Relaxed structures: TaNb3P4

One point defect at a time was put into TaNb3P4: P vacancy (site 2 of 4); Ta vacancy. The perfect cell has 32 atoms. Its lattice was held, and the atoms relaxed.

A neutral P vacancy (site 2 of 4) in TaNb3P4 (Pmm2), 32-atom cell, relaxed in PBE (VASP):
{"group": "Fmm2", "cell": {"a": 6.693, "b": 13.344, "c": 22.862}, "sites": [["Nb", "4a", 0, 0, 0.2496], ["Nb", "4a", 0, 0, 0.7496], ["Nb", "8b", 0.25, 0.25, 0.3754], ["Nb", "8c", 0, 0.1255, 0.6245], ["Nb", "8c", 0, 0.1264, 0.124], ["Nb", "8c", 0, 0.2499, 0.7503], ["Nb", "8d", 0.2493, 0, 0.8753], ["P", "4a", 0, 0, 0.5408], ["P", "8b", 0.25, 0.25, 0.1664], ["P", "8c", 0, 0.1239, 0.918], ["P", "8c", 0, 0.1258, 0.4171], ["P", "8c", 0, 0.2487, 0.0407], ["P", "8d", 0.2454, 0, 0.1643], ["P", "16e", 0.2495, 0.1246, 0.7916], ["Ta", "16e", 0.2476, 0.1259, 0.5004]]}

A neutral Ta vacancy in TaNb3P4 (Pmm2), 32-atom cell, spin-polarized, relaxed in PBE (VASP):
{"group": "Fmm2", "cell": {"a": 6.693, "b": 13.344, "c": 22.862}, "sites": [["Nb", "8b", 0.25, 0.25, 0.4993], ["Nb", "8c", 0, 0.123, 0.7502], ["Nb", "8c", 0, 0.1236, 0.2499], ["Nb", "8d", 0.245, 0, 0.9988], ["Nb", "16e", 0.2498, 0.1254, 0.6246], ["P", "4a", 0, 0, 0.166], ["P", "4a", 0, 0, 0.6658], ["P", "8b", 0.25, 0.25, 0.2912], ["P", "8c", 0, 0.1238, 0.5407], ["P", "8c", 0, 0.1248, 0.0414], ["P", "8c", 0, 0.2499, 0.6669], ["P", "8d", 0.2499, 0, 0.795], ["P", "16e", 0.2445, 0.1253, 0.4154], ["Ta", "4a", 0, 0, 0.8756], ["Ta", "8c", 0, 0.2468, 0.876]]}
